Relaxed structures: Mo3Pt

In Mo3Pt, every Pt atom was replaced by Al, Ge or Ag. Each began in the structure of Mo3Pt, and the atoms and the lattice relaxed within its symmetry.

Mo3Pt (Pm-3n), relaxed in LDA (VASP):
{"group": "Pm-3n", "cell": {"a": 4.937}, "sites": [["Mo", "6c", 0, 0.5, 0.25], ["Pt", "2a", 0, 0, 0]]}

Mo3Al (Pm-3n), relaxed in LDA (VASP):
{"group": "Pm-3n", "cell": {"a": 4.897}, "sites": [["Al", "2a", 0, 0, 0], ["Mo", "6c", 0, 0.5, 0.25]]}

Mo3Ge (Pm-3n), relaxed in LDA (VASP):
{"group": "Pm-3n", "cell": {"a": 4.884}, "sites": [["Ge", "2a", 0, 0, 0], ["Mo", "6c", 0, 0.5, 0.25]]}

Mo3Ge (Pm-3n), held on the lattice of Mo3Pt, relaxed in LDA (VASP):
{"group": "Pm-3n", "cell": {"a": 4.937}, "sites": [["Ge", "2a", 0, 0, 0], ["Mo", "6c", 0, 0.5, 0.25]]}
